Relaxed structures: Ga2PAs

One point defect at a time was put into Ga2PAs: Ga vacancy (next to 4 P); As vacancy; Ga-on-As antisite. The perfect cell has 32 atoms. Its lattice was held, and the atoms relaxed.

Ga2PAs (P-4m2), relaxed in r2SCAN (VASP):
{"group": "P-4m2", "cell": {"a": 3.93, "c": 11.115}, "sites": [["As", "2g", 0, 0.5, 0.1294], ["Ga", "1b", 0.5, 0.5, 0], ["Ga", "1c", 0.5, 0.5, 0.5], ["Ga", "2e", 0, 0, 0.259], ["P", "2g", 0, 0.5, 0.6206]]}

A neutral Ga vacancy (next to 4 P) in Ga2PAs (P-4m2), 32-atom cell, spin-polarized, relaxed in r2SCAN (VASP):
{"group": "I-4m2", "cell": {"a": 7.86, "c": 22.23}, "sites": [["As", "8i", 0, 0.2497, 0.1847], ["As", "8i", 0, 0.2507, 0.6847], ["Ga", "2b", 0, 0, 0.5], ["Ga", "2c", 0, 0.5, 0.25], ["Ga", "2d", 0, 0.5, 0.75], ["Ga", "4e", 0, 0, 0.25], ["Ga", "4f", 0, 0.5, 0.0001], ["Ga", "16j", 0.2446, 0.2492, 0.8821], ["P", "8i", 0, 0.2483, 0.9432], ["P", "8i", 0, 0.2497, 0.4394]]}

A neutral Ga vacancy (next to 4 P) in Ga2PAs (P-4m2), 32-atom cell, spin-polarized, relaxed in PBEsol (VASP):
{"group": "I-4m2", "cell": {"a": 7.847, "c": 22.173}, "sites": [["As", "8i", 0, 0.2487, 0.1849], ["As", "8i", 0, 0.2526, 0.6833], ["Ga", "2b", 0, 0, 0.5], ["Ga", "2c", 0, 0.5, 0.25], ["Ga", "2d", 0, 0.5, 0.75], ["Ga", "4e", 0, 0, 0.2515], ["Ga", "4f", 0, 0.5, 0.5014], ["Ga", "16j", 0.2424, 0.2473, 0.8833], ["P", "8i", 0, 0.2382, 0.9463], ["P", "8i", 0, 0.2508, 0.4397]]}

A neutral As vacancy in Ga2PAs (P-4m2), 32-atom cell, spin-polarized, relaxed in r2SCAN (VASP):
{"group": "Imm2", "cell": {"a": 7.86, "b": 7.86, "c": 22.23}, "sites": [["As", "2a", 0, 0, 0.0645], ["As", "2a", 0, 0, 0.5629], ["As", "2b", 0, 0.5, 0.5645], ["As", "8e", 0.2447, 0.2534, 0.937], ["Ga", "4c", 0.241, 0.5, 0.1252], ["Ga", "4c", 0.2459, 0, 0.8725], ["Ga", "4c", 0.2487, 0, 0.1293], ["Ga", "4c", 0.2494, 0.5, 0.8702], ["Ga", "4d", 0, 0.2466, 0.7482], ["Ga", "4d", 0, 0.2508, 0.4987], ["Ga", "4d", 0, 0.2516, 0.2503], ["Ga", "4d", 0, 0.2705, 0.0068], ["P", "2a", 0, 0, 0.31], ["P", "2a", 0, 0, 0.8102], ["P", "2b", 0, 0.5, 0.3123], ["P", "2b", 0, 0.5, 0.8085], ["P", "8e", 0.2469, 0.2527, 0.1881]]}

A neutral As vacancy in Ga2PAs (P-4m2), 32-atom cell, spin-polarized, relaxed in PBEsol (VASP) (doubtful):
{"group": "Imm2", "cell": {"a": 7.847, "b": 7.847, "c": 22.173}, "sites": [["As", "2a", 0, 0, 0.0631], ["As", "2a", 0, 0, 0.5623], ["As", "2b", 0, 0.5, 0.5644], ["As", "8e", 0.242, 0.2547, 0.9373], ["Ga", "4c", 0.2406, 0.5, 0.125], ["Ga", "4c", 0.2441, 0, 0.8732], ["Ga", "4c", 0.2469, 0, 0.1288], ["Ga", "4c", 0.2494, 0.5, 0.8697], ["Ga", "4d", 0, 0.2458, 0.7474], ["Ga", "4d", 0, 0.2515, 0.4979], ["Ga", "4d", 0, 0.253, 0.2507], ["Ga", "4d", 0, 0.2808, 0.0095], ["P", "2a", 0, 0, 0.3097], ["P", "2a", 0, 0, 0.8099], ["P", "2b", 0, 0.5, 0.3134], ["P", "2b", 0, 0.5, 0.8075], ["P", "8e", 0.2456, 0.2528, 0.1878]]}

A neutral Ga-on-As antisite in Ga2PAs (P-4m2), 32-atom cell, spin-polarized, relaxed in r2SCAN (VASP):
32
Lattice="0 7.8603 0 -7.8603 0 0 3.9302 3.9302 11.1151" pbc="T T T"
Ga -3.924 3.93 0.003
Ga -0.006 3.93 0.003
As -5.895 3.93 1.435
As -1.965 3.93 1.439
Ga -5.895 7.86 1.432
As -1.965 7.86 1.441
Ga -5.895 1.96 2.916
Ga -1.965 1.973 2.88
Ga -5.895 5.9 2.916
Ga -1.965 5.888 2.88
P -3.918 1.982 4.23
P -0.012 1.982 4.23
P -3.918 5.878 4.23
P -0.012 5.878 4.23
Ga -3.914 7.86 5.544
Ga -0.016 7.86 5.544
Ga -3.909 3.93 5.588
Ga -0.021 3.93 5.588
P 1.965 7.86 6.846
P -1.965 3.93 6.948
P 1.965 3.93 6.896
P -1.965 7.86 6.903
Ga 1.965 5.915 8.197
Ga 1.965 9.805 8.197
Ga -1.965 5.907 8.255
Ga -1.965 9.814 8.255
As -3.952 5.907 9.666
As 0.022 5.907 9.666
As -3.952 9.814 9.666
As 0.022 9.814 9.666
Ga -3.932 3.93 11.075
Ga 0.001 3.93 11.075

A neutral Ga-on-As antisite in Ga2PAs (P-4m2), 32-atom cell, spin-polarized, relaxed in PBEsol (VASP):
32
Lattice="0 7.8471 0 -7.8471 0 0 3.9236 3.9236 11.0863" pbc="T T T"
Ga -3.922 3.924 0.009
Ga -0.002 3.924 0.009
As -5.885 3.924 1.446
As -1.962 3.924 1.439
Ga -5.885 7.847 1.434
As -1.962 7.847 1.439
Ga -5.885 1.944 2.91
Ga -1.962 1.969 2.878
Ga -5.885 5.903 2.91
Ga -1.962 5.878 2.878
P -3.911 1.98 4.22
P -0.012 1.98 4.22
P -3.911 5.868 4.22
P -0.012 5.868 4.22
Ga -3.905 7.847 5.523
Ga -0.018 7.847 5.523
Ga -3.9 3.924 5.574
Ga -0.023 3.924 5.574
P 1.962 7.847 6.817
P -1.962 3.924 6.933
P 1.962 3.924 6.875
P -1.962 7.847 6.88
Ga -1.962 5.902 8.231
Ga 1.962 5.91 8.166
Ga -1.962 9.792 8.231
Ga 1.962 9.785 8.166
As -3.949 5.898 9.641
As 0.025 5.898 9.641
As -3.949 9.796 9.641
As 0.025 9.796 9.641
Ga -3.92 3.924 11.046
Ga -0.004 3.924 11.046
